PbGeSTe (Pmmn)

This crystal was built from PbSnSTe (Pmmn; itself made from PbTe by substitution) by replacing Sn by Ge.

Structure relaxed by PBE in the program VASP. Also run on that structure: r2SCAN (VASP). Relaxed separately: the machine-learned potential PET-OMAD-S.

Computing times, on virtual CPUs of a shared server
Method | k-points | One run
PBE (VASP) | 6×4×3 | 2.8 min on 1 CPU
r2SCAN (VASP) | 6×4×3 | 7.5 min on 4 CPUs
PET-OMAD-S | n/a | under 1 s on 1 CPU
One run is the wall time to compute the 8-atom cell from scratch, at fixed geometry with those k-points, plus any analysis of its bands, orbitals and charges, which differs between methods.

A machine-learned potential finds that this structure, once disturbed, distorts and gains at least 14 meV per atom. Spin-orbit coupling is left out of the properties listed below, though the crystal holds Pb and Te. The formation energy's elemental references include the S8 molecule.

Band gap (eV): PBE gives 0.49, r2SCAN gives 0.67
Formation energy (eV/atom): PBE gives −0.271, PET-OMAD-S gives −0.295
Volume per atom (Å³): PBE gives 27.25, PET-OMAD-S gives 25.64

In PBE the gap is direct; the valence edge is mainly Te p, Ge s and S p.

At 0 K, PET-OMAD-S finds it unstable, with imaginary vibration at the zone centre (down to 59i cm⁻¹).

The crystal is orthorhombic (Pmmn). Its primitive cell in extended XYZ format, in Å:
8
Lattice="0 0 -4.2364 0 6.0286 0 8.5372 0 0" pbc="T T T"
S 7.376 3.014 -2.118
S 1.161 0 0
Ge 3.149 0 -2.118
Ge 5.389 3.014 0
Te 3.381 3.014 -2.118
Te 5.156 0 0
Pb 7.677 0 -2.118
Pb 0.86 3.014 0

Ge has 2 S at 2.90 and 4 Te at 2.92 to 3.02 Å.